Relaxed structures: BaSrTi2O6

In BaSrTi2O6, a fraction x of the Sr atoms was replaced by Ca. Every composition used one cell of 20 atoms with 2 of these sites, and the atoms and the lattice relaxed.

Ba2SrCaTi4O12 (I4/mmm), unstable to distortion according to a learned potential, relaxed in PBEsol (GPAW):
{"group": "I4/mmm", "cell": {"a": 5.559, "c": 15.697}, "sites": [["Ba", "4e", 0, 0, 0.2497], ["Ca", "2a", 0, 0, 0], ["O", "4c", 0, 0.5, 0], ["O", "4d", 0, 0.5, 0.25], ["O", "16m", 0.2486, 0.2486, 0.1197], ["Sr", "2b", 0, 0, 0.5], ["Ti", "8g", 0, 0.5, 0.1219]]}
